Relaxed structures: InAlPSb

One point defect at a time was put into InAlPSb: In vacancy; Sb-on-In antisite; Al interstitial. The perfect cell has 36 atoms. Its lattice was held, and the atoms relaxed.

A neutral In vacancy in InAlPSb (P3m1), 36-atom cell, relaxed in r2SCAN:
{"group": "R3m", "cell": {"a": 12.655, "c": 21.229}, "sites": [["Al", "9b", 0.1057, 0.2114, 0.7663], ["Al", "9b", 0.1093, 0.5546, 0.7648], ["Al", "9b", 0.1102, 0.2204, 0.4345], ["In", "3a", 0, 0, 0.2815], ["In", "3a", 0, 0, 0.9498], ["In", "18c", 0.0041, 0.324, 0.6159], ["P", "3a", 0, 0, 0.0706], ["P", "3a", 0, 0, 0.4004], ["P", "3a", 0, 0, 0.7311], ["P", "18c", 0.0027, 0.3354, 0.4039], ["Sb", "9b", 0.086, 0.172, 0.5609], ["Sb", "9b", 0.1079, 0.5539, 0.8907], ["Sb", "9b", 0.1084, 0.5542, 0.5599]]}

A neutral In vacancy in InAlPSb (P3m1), 36-atom cell, relaxed in PBEsol:
{"group": "R3m", "cell": {"a": 12.604, "c": 21.116}, "sites": [["Al", "9b", 0.1055, 0.2111, 0.432], ["Al", "9b", 0.1092, 0.5546, 0.4311], ["Al", "9b", 0.1103, 0.2206, 0.1016], ["In", "3a", 0, 0, 0.6168], ["In", "3a", 0, 0, 0.9485], ["In", "18c", 0.0058, 0.3243, 0.2828], ["P", "3a", 0, 0, 0.0677], ["P", "3a", 0, 0, 0.3941], ["P", "3a", 0, 0, 0.7376], ["P", "18c", 0.0027, 0.3355, 0.0709], ["Sb", "9b", 0.0848, 0.1696, 0.2283], ["Sb", "9b", 0.1071, 0.5536, 0.5575], ["Sb", "9b", 0.1079, 0.5539, 0.2261]]}

A neutral Sb-on-In antisite in InAlPSb (P3m1), 36-atom cell, relaxed in r2SCAN:
{"group": "R3m", "cell": {"a": 12.655, "c": 21.229}, "sites": [["Al", "9b", 0.1094, 0.2187, 0.7704], ["Al", "9b", 0.11, 0.555, 0.0952], ["Al", "9b", 0.1104, 0.5552, 0.7652], ["In", "3a", 0, 0, 0.2802], ["In", "3a", 0, 0, 0.9496], ["In", "18c", 0.0032, 0.3354, 0.2832], ["P", "3a", 0, 0, 0.0706], ["P", "3a", 0, 0, 0.4009], ["P", "3a", 0, 0, 0.757], ["P", "18c", 0.0007, 0.3319, 0.7367], ["Sb", "3a", 0, 0, 0.6136], ["Sb", "9b", 0.1085, 0.5543, 0.5617], ["Sb", "9b", 0.1089, 0.5544, 0.2198], ["Sb", "9b", 0.11, 0.555, 0.8906]]}

A neutral Sb-on-In antisite in InAlPSb (P3m1), 36-atom cell, relaxed in PBEsol:
{"group": "R3m", "cell": {"a": 12.604, "c": 21.116}, "sites": [["Al", "9b", 0.1102, 0.2204, 0.4361], ["Al", "9b", 0.1104, 0.5552, 0.4311], ["Al", "9b", 0.1105, 0.5553, 0.7617], ["In", "3a", 0, 0, 0.6166], ["In", "3a", 0, 0, 0.9474], ["In", "18c", 0.003, 0.335, 0.9501], ["P", "3a", 0, 0, 0.0681], ["P", "3a", 0, 0, 0.4232], ["P", "3a", 0, 0, 0.7375], ["P", "18c", 0.0006, 0.3323, 0.4036], ["Sb", "3a", 0, 0, 0.2831], ["Sb", "9b", 0.109, 0.5545, 0.2278], ["Sb", "9b", 0.1091, 0.5546, 0.887], ["Sb", "9b", 0.1103, 0.5551, 0.557]]}

A neutral Al interstitial in InAlPSb (P3m1), 36-atom cell, relaxed in r2SCAN:
37
Lattice="-3.6531 6.3274 -7.0764 3.6531 6.3274 7.0764 7.3063 0 -7.0764" pbc="T T T"
In 1.28 6.433 -10.72
In 4.913 8.53 -10.73
In 4.616 4.313 -10.574
Al 6.135 6.417 -6.86
Al 6.135 2.189 -6.845
Al 2.507 8.561 -6.794
Al 6.063 10.636 -6.824
Al 2.52 4.297 -6.713
Al -1.193 6.44 -6.712
P 4.946 4.301 -6.217
P 4.913 8.525 -6.199
P 1.323 6.509 -6.035
In -0.018 4.187 -4.742
In 4.93 4.3 -3.654
In 8.572 6.413 -3.675
Al 1.269 6.417 -3.592
In 4.848 8.439 -3.643
In 1.233 10.526 -3.642
In 1.429 1.936 -3.497
Sb 2.448 4.333 -2.472
Sb -1.125 6.396 -2.472
Sb -1.161 2.207 -2.448
Sb 6.137 2.192 -2.39
Sb 6.158 6.393 -2.409
Sb 2.407 8.385 -2.397
Sb 5.887 10.581 -2.275
Sb 2.568 12.498 -2.274
Al 2.489 4.303 0.217
Al 6.179 6.351 0.253
Al 2.452 8.466 0.276
P 1.251 2.216 0.86
P 4.925 4.3 0.879
P 1.247 6.38 0.854
P 8.569 6.405 0.881
P 4.988 8.398 0.924
P 1.125 10.627 0.924
Sb 2.459 4.314 4.667

A neutral Al interstitial in InAlPSb (P3m1), 36-atom cell, relaxed in PBEsol:
37
Lattice="-3.6385 6.3021 -7.0387 3.6385 6.3021 7.0387 7.2771 0 -7.0386" pbc="T T T"
In 1.284 6.435 -10.678
In 4.901 8.503 -10.692
In 4.546 4.288 -10.514
Al 6.113 2.184 -6.809
Al 6.11 6.389 -6.829
Al 2.495 8.522 -6.751
Al 6.048 10.59 -6.781
Al 2.489 4.283 -6.638
Al -1.173 6.397 -6.638
P 4.924 4.285 -6.203
P 4.897 8.488 -6.182
P 1.316 6.479 -6.001
In -0.019 4.166 -4.64
In 4.915 4.299 -3.654
In 8.542 6.393 -3.678
Al 1.277 6.41 -3.568
In 4.824 8.406 -3.64
In 1.222 10.476 -3.641
In 1.442 1.877 -3.475
Sb 2.437 4.299 -2.478
Sb -1.131 6.361 -2.478
Sb -1.152 2.206 -2.448
Sb 6.122 2.205 -2.38
Sb 6.141 6.381 -2.4
Sb 2.404 8.364 -2.366
Sb 5.808 10.548 -2.24
Sb 2.586 12.399 -2.239
Al 2.478 4.284 0.21
Al 6.149 6.33 0.257
Al 2.453 8.449 0.302
P 1.249 2.205 0.837
P 1.245 6.357 0.826
P 4.903 4.282 0.857
P 8.537 6.383 0.861
P 4.956 8.37 0.926
P 1.134 10.577 0.927
Sb 2.449 4.307 4.639
